Tetragonal SrTi2ZrO6 from first principles

The starting structure is that of LaAlO3 (Pm-3m), with Al replaced by Ti and La replaced by equal parts of Sr and Zr in one ordered arrangement.

Structure relaxed by PBEsol in the program VASP. Relaxed separately: the machine-learned potential MACE-MPA-0.

Computing times, on virtual CPUs of a shared server
Method | k-points | One run
PBEsol (VASP) | 8×8×4 | 3.2 min on 1 CPU
r2SCAN (VASP) | 8×8×4 | 4.2 min on 2 CPUs
MACE-MPA-0 | n/a | under 1 s on 1 CPU
One run is the wall time to compute the 10-atom cell from scratch, at fixed geometry with those k-points, plus any analysis of its bands, orbitals and charges, which differs between methods.

A machine-learned potential finds that this structure, once disturbed, distorts and gains at least 213 meV per atom. The density of states is a broadened average over interpolated bands, and can be 20% or more from the value at the Fermi level itself.

The crystal is tetragonal (P4/mmm). Its primitive cell in POSCAR format:
SrTi2ZrO6
1.0
3.8588 0 0
0 3.8588 0
0 0 7.6491
O Ti Sr Zr
6 2 1 1
Direct
0.5 0 0.7232
0 0.5 0.7232
0 0 0
0.5 0 0.2768
0 0.5 0.2768
0 0 0.5
0 0 0.7438
0 0 0.2562
0.5 0.5 0
0.5 0.5 0.5

Property | PBEsol | MACE-MPA-0
Formation energy (eV/atom) | −2.914 | −2.928
Volume per atom (Å³) | 11.39 | 11.82
Density of states at E_F (states/eV per atom) | 0.48 | n/a

It has no band gap in PBEsol, and the states at the Fermi level are mainly Ti d and Zr d.

At 0 K, MACE-MPA-0 finds it unstable, with imaginary vibration at the zone centre (down to 155i cm⁻¹).